Trigonal TiSn2NbS8 from first principles

The starting structure is that of SnS2 (P-3m1), with 1/4 of the Sn replaced by Nb and 1/4 of the Sn replaced by Ti in one ordered arrangement.

Method
The geometry is from PBE+D3(BJ) (GPAW, 550 eV cutoff) under symmetry constraints.

Computing times, on virtual CPUs of a shared server
Method | k-points | One run
PBE+D3(BJ) (GPAW) | 11×11×2 | 1.9 min on 6 CPUs
r2SCAN+rVV10 (VASP) | 11×11×2 | not given
One run is the wall time to compute the 12-atom cell from scratch, at fixed geometry with those k-points, plus any analysis of its bands, orbitals and charges, which differs between methods.

The density of states is a broadened average over interpolated bands, and can be 20% or more from the value at the Fermi level itself. The formation energy's elemental references include the S8 molecule.

Properties
Property | PBE+D3(BJ)
Formation energy (eV/atom) | −0.881
Density of states within 0.4 eV of E_F (states/eV per atom) | 0.24

Structure
The crystal is trigonal, P3m1 (No. 156), with a = 3.512 Å, c = 22.863 Å. Its sites are S 1c (2/3, 1/3, 0.9274), 1b (1/3, 2/3, 0.8056), 1c (2/3, 1/3, 0.6859), 1b (1/3, 2/3, 0.5690), 1c (2/3, 1/3, 0.4406), 1b (1/3, 2/3, 0.3220), 1c (2/3, 1/3, 0.1882), 1b (1/3, 2/3, 0.0612); Ti 1a (0, 0, 0.7459); Nb 1a (0, 0, 0.5049); Sn 1a (0, 0, 0.9942), 1a (0, 0, 0.2550).